Relaxed structures: LaRuSi

In LaRuSi, one Ru atom in 8 was replaced by Fe, Ni or Cu. All runs used one cell of 24 atoms, in which the atoms and the lattice relaxed.

Fe substituting for Ru in LaRuSi (P4/nmm), 1 in 8, relaxed in PBEsol (VASP):
{"group": "I-4m2", "cell": {"a": 8.385, "c": 14.035}, "sites": [["Fe", "2a", 0, 0, 0], ["La", "8i", 0, 0.2473, 0.1589], ["La", "8i", 0, 0.2517, 0.6591], ["Ru", "2b", 0, 0, 0.5], ["Ru", "4f", 0, 0.5, 0.5013], ["Ru", "8g", 0.2494, 0.2494, 0], ["Si", "8i", 0, 0.2429, 0.917], ["Si", "8i", 0, 0.2507, 0.4154]]}

Ni substituting for Ru in LaRuSi (P4/nmm), 1 in 8, relaxed in PBEsol (VASP):
{"group": "I-4m2", "cell": {"a": 8.327, "c": 14.194}, "sites": [["La", "8i", 0, 0.248, 0.6607], ["La", "8i", 0, 0.2487, 0.1597], ["Ni", "2a", 0, 0, 0], ["Ru", "2b", 0, 0, 0.5], ["Ru", "4f", 0, 0.5, 0.5032], ["Ru", "8g", 0.2468, 0.2468, 0], ["Si", "8i", 0, 0.2476, 0.913], ["Si", "8i", 0, 0.2528, 0.4165]]}

Cu substituting for Ru in LaRuSi (P4/nmm), 1 in 8, relaxed in PBEsol (VASP):
{"group": "I-4m2", "cell": {"a": 8.329, "c": 14.209}, "sites": [["Cu", "2a", 0, 0, 0], ["La", "8i", 0, 0.2461, 0.6618], ["La", "8i", 0, 0.25, 0.1599], ["Ru", "2b", 0, 0, 0.5], ["Ru", "4f", 0, 0.5, 0.503], ["Ru", "8g", 0.2466, 0.2466, 0], ["Si", "8i", 0, 0.2527, 0.9104], ["Si", "8i", 0, 0.2529, 0.4164]]}
